KTlPb2I6 (Amm2)

KTlPb2I6 was modelled from TlPbI3 (Cmcm) by making a 1 + 1 superlattice of Tl and K (001) planes.

Method
We optimised the atoms and lattice with plane-wave r2SCAN in VASP, keeping the symmetry. We then ran the hybrid HSE06@PBE (GPAW) on the result. For comparison we relaxed it with PBEsol (VASP).

Computing times, on virtual CPUs of a shared Intel Xeon server
Method | k-points | One run
r2SCAN (VASP) | 6×6×2 | not given
r2SCAN (GPAW) | 6×6×2 | 21 min on 8 CPUs
PBEsol (VASP) | 6×6×2 | not given
MS2 (GPAW) | 6×6×2 | 22 min on 8 CPUs
HSE06@PBE (GPAW) | 3×3×1 | 1.9 min on 4 CPUs
One run is the wall time to compute the 10-atom cell from scratch, at fixed geometry with those k-points, plus any analysis of its bands, orbitals and charges, which differs between methods.

Spin-orbit coupling is left out of the properties listed below, though the crystal holds I, Pb and Tl. The formation energy's elemental references include the I2 molecule.

Structure
data_KTlPb2I6
_symmetry_space_group_name_H-M 'Amm2'
_symmetry_Int_Tables_number 38
_cell_length_a 11.912
_cell_length_b 4.668
_cell_length_c 15.32
_cell_angle_alpha 90
_cell_angle_beta 90
_cell_angle_gamma 90
loop_
_atom_site_label
_atom_site_fract_x
_atom_site_fract_y
_atom_site_fract_z
I1 0.5 0 0.0818
I2 0 0 0.9211
I3 0.1934 0 0.6412
I4 0.3093 0 0.3592
K1 0 0 0.2486
Tl1 0.5 0 0.7493
Pb1 0.2504 0 0.9992

K has 8 I at 3.53 to 4.06 Å; Tl has 8 I at 3.47 to 4.01 Å; Pb has 6 I at 3.21 to 3.26 Å.

Properties
Method | Band gap (eV) | Formation energy (eV/atom) | Volume per atom (Å³) | Harmonic-mean electron mass (m_e)
r2SCAN | 2.68 | −1.100 | 42.60 | 0.429
HSE06@PBE | 2.90 | n/a | n/a | n/a
PBEsol | 2.12 | −0.968 | 40.28 | 0.373

In r2SCAN the gap is direct; the valence edge is mainly I p; the conduction edge is mainly Pb p.

Stability
At 0 K, local-orbital LDA in the program SIESTA finds no imaginary vibration at the zone centre, though the machine-learned potential MACE-MPA-0 finds almost no stiffness against one strain.